Relaxed structures: DyNi2Ge2

The amount of Si in DyNi2Ge2 was varied, by putting it in place of one Ge atom in cells of 25 and 10 atoms. In each cell the atoms and the lattice relaxed.

DyNi2Ge2 (I4/mmm), spin-polarized, relaxed in HSE06:
{"group": "I4/mmm", "cell": {"a": 4.071, "c": 9.593}, "sites": [["Dy", "2a", 0, 0, 0], ["Ge", "4e", 0, 0, 0.3688], ["Ni", "4d", 0, 0.5, 0.25]]}

Si substituting for Ge in DyNi2Ge2 (I4/mmm), 25% Si, spin-polarized, relaxed in PBEsol:
10
Lattice="-1.9979 -1.9979 4.7921 1.9979 1.9979 4.7921 -4.0135 4.0135 0" pbc="T T T"
Ge -2.007 2.007 1.255
Ni -1.96 -0.012 2.418
Ni 0.012 1.96 2.418
Ni -4.026 2.054 2.418
Ni -2.054 4.026 2.418
Si 0 0 3.534
Dy -2.007 2.007 4.776
Ge 0 0 5.974
Ge -2.007 2.007 8.336
Dy 0 0 9.582

Si substituting for Ge in DyNi2Ge2 (I4/mmm), 25% Si, spin-polarized, relaxed in HSE06:
10
Lattice="-2.018 -2.018 4.7487 2.018 2.018 4.7487 -4.072 4.072 0" pbc="T T T"
Dy 0 0 -0.001
Ge -2.036 2.036 1.268
Ni -1.98 -0.006 2.397
Ni 0.006 1.98 2.397
Ni -4.078 2.092 2.397
Ni -2.092 4.078 2.397
Si 0 0 3.474
Dy -2.036 2.036 4.732
Ge 0 0 5.941
Ge -2.036 2.036 8.238
